Relaxed structures: MnFe2Ni

Biaxial strain was applied to MnFe2Ni in the (001) plane. Positive strain is tensile. The atoms and the rest of the lattice relaxed, so that the only stress is the imposed one.

MnFe2Ni (P4/mmm), spin-polarized, relaxed in PBEsol (our DFT code) (doubtful):
{"group": "P4/mmm", "cell": {"a": 2.443, "c": 7.039}, "sites": [["Fe", "2g", 0, 0, 0.2533], ["Mn", "1d", 0.5, 0.5, 0.5], ["Ni", "1c", 0.5, 0.5, 0]]}

MnFe2Ni (P4/mmm), spin-polarized, relaxed in r2SCAN (VASP) (doubtful):
{"group": "P4/mmm", "cell": {"a": 2.618, "c": 7.095}, "sites": [["Fe", "2g", 0, 0, 0.2352], ["Mn", "1d", 0.5, 0.5, 0.5], ["Ni", "1c", 0.5, 0.5, 0]]}

MnFe2Ni (P4/mmm), -1.6% biaxial strain in the (001) plane, spin-polarized, relaxed in PBEsol (our DFT code) (doubtful):
{"group": "P4/mmm", "cell": {"a": 2.403, "c": 7.146}, "sites": [["Fe", "2g", 0, 0, 0.253], ["Mn", "1d", 0.5, 0.5, 0.5], ["Ni", "1c", 0.5, 0.5, 0]]}

MnFe2Ni (P4/mmm), -1.6% biaxial strain in the (001) plane, spin-polarized, relaxed in r2SCAN (VASP) (doubtful):
{"group": "P4/mmm", "cell": {"a": 2.576, "c": 7.255}, "sites": [["Fe", "2g", 0, 0, 0.2352], ["Mn", "1d", 0.5, 0.5, 0.5], ["Ni", "1c", 0.5, 0.5, 0]]}

MnFe2Ni (P4/mmm), -0.8% biaxial strain in the (001) plane, spin-polarized, relaxed in PBEsol (our DFT code) (doubtful):
{"group": "P4/mmm", "cell": {"a": 2.423, "c": 7.091}, "sites": [["Fe", "2g", 0, 0, 0.2532], ["Mn", "1d", 0.5, 0.5, 0.5], ["Ni", "1c", 0.5, 0.5, 0]]}

MnFe2Ni (P4/mmm), -0.8% biaxial strain in the (001) plane, spin-polarized, relaxed in r2SCAN (VASP) (doubtful):
{"group": "P4/mmm", "cell": {"a": 2.597, "c": 7.178}, "sites": [["Fe", "2g", 0, 0, 0.2352], ["Mn", "1d", 0.5, 0.5, 0.5], ["Ni", "1c", 0.5, 0.5, 0]]}

MnFe2Ni (P4/mmm), +0.8% biaxial strain in the (001) plane, spin-polarized, relaxed in PBEsol (our DFT code) (doubtful):
{"group": "P4/mmm", "cell": {"a": 2.462, "c": 6.983}, "sites": [["Fe", "2g", 0, 0, 0.2534], ["Mn", "1d", 0.5, 0.5, 0.5], ["Ni", "1c", 0.5, 0.5, 0]]}

MnFe2Ni (P4/mmm), +0.8% biaxial strain in the (001) plane, spin-polarized, relaxed in r2SCAN (VASP) (doubtful):
{"group": "P4/mmm", "cell": {"a": 2.639, "c": 7.017}, "sites": [["Fe", "2g", 0, 0, 0.2352], ["Mn", "1d", 0.5, 0.5, 0.5], ["Ni", "1c", 0.5, 0.5, 0]]}

MnFe2Ni (P4/mmm), +1.6% biaxial strain in the (001) plane, spin-polarized, relaxed in PBEsol (our DFT code) (doubtful):
{"group": "P4/mmm", "cell": {"a": 2.481, "c": 6.929}, "sites": [["Fe", "2g", 0, 0, 0.2533], ["Mn", "1d", 0.5, 0.5, 0.5], ["Ni", "1c", 0.5, 0.5, 0]]}

MnFe2Ni (P4/mmm), +1.6% biaxial strain in the (001) plane, spin-polarized, relaxed in r2SCAN (VASP) (doubtful):
{"group": "P4/mmm", "cell": {"a": 2.66, "c": 6.934}, "sites": [["Fe", "2g", 0, 0, 0.2352], ["Mn", "1d", 0.5, 0.5, 0.5], ["Ni", "1c", 0.5, 0.5, 0]]}

MnFe2Ni (P4/mmm), +1.6% biaxial strain in the (001) plane, other dimensions held, spin-polarized, relaxed in PBEsol (our DFT code) (doubtful):
{"group": "P4/mmm", "cell": {"a": 2.481, "c": 7.037}, "sites": [["Fe", "2g", 0, 0, 0.2529], ["Mn", "1d", 0.5, 0.5, 0.5], ["Ni", "1c", 0.5, 0.5, 0]]}

MnFe2Ni (P4/mmm), +1.6% biaxial strain in the (001) plane, other dimensions held, spin-polarized, relaxed in r2SCAN (VASP) (doubtful):
{"group": "P4/mmm", "cell": {"a": 2.66, "c": 7.102}, "sites": [["Fe", "2g", 0, 0, 0.234], ["Mn", "1d", 0.5, 0.5, 0.5], ["Ni", "1c", 0.5, 0.5, 0]]}
